Relaxed structures: CdP2

In CdP2, a fraction x of the Cd atoms was replaced by Zn. Every composition used one cell of 12 atoms with 4 of these sites, and the atoms and the lattice relaxed.

CdP2 (I4122), relaxed in PBE+D3 (SIESTA):
{"group": "I4_122", "cell": {"a": 7.699, "c": 4.533}, "sites": [["Cd", "4a", 0, 0, 0], ["P", "8f", 0.0733, 0.25, 0.625]]}

ZnCd3P8 (C222), relaxed in PBE+D3 (SIESTA):
{"group": "C222", "cell": {"a": 10.59, "b": 10.897, "c": 4.455}, "sites": [["Cd", "2b", 0, 0.5, 0], ["Cd", "4k", 0.25, 0.25, 0.7616], ["P", "8l", 0.1503, 0.0875, 0.1336], ["P", "8l", 0.1656, 0.4116, 0.3753], ["Zn", "2d", 0, 0, 0.5]]}

ZnCdP4 (F222), relaxed in PBEsol (VASP):
{"group": "F222", "cell": {"a": 4.288, "b": 10.216, "c": 10.844}, "sites": [["Cd", "4a", 0, 0, 0], ["P", "16k", 0.1154, 0.096, 0.3369], ["Zn", "4d", 0.25, 0.25, 0.75]]}

ZnCdP4 (F222), relaxed in PBE+D3 (SIESTA):
{"group": "F222", "cell": {"a": 4.383, "b": 10.278, "c": 10.899}, "sites": [["Cd", "4a", 0, 0, 0], ["P", "16k", 0.1165, 0.096, 0.3374], ["Zn", "4d", 0.25, 0.25, 0.75]]}

Zn3CdP8 (C222), relaxed in PBE+D3 (SIESTA):
{"group": "C222", "cell": {"a": 10.28, "b": 10.592, "c": 4.309}, "sites": [["Cd", "2c", 0, 0.5, 0.5], ["P", "8l", 0.0953, 0.1515, 0.3748], ["P", "8l", 0.096, 0.3338, 0.1162], ["Zn", "2a", 0, 0, 0], ["Zn", "4k", 0.25, 0.25, 0.7385]]}

ZnP2 (I4122), relaxed in PBEsol (VASP):
{"group": "I4_122", "cell": {"a": 7.217, "c": 4.151}, "sites": [["P", "8f", 0.06, 0.25, 0.625], ["Zn", "4a", 0, 0, 0]]}

ZnP2 (I4122), relaxed in PBE+D3 (SIESTA):
{"group": "I4_122", "cell": {"a": 7.264, "c": 4.238}, "sites": [["P", "8f", 0.0595, 0.25, 0.625], ["Zn", "4a", 0, 0, 0]]}
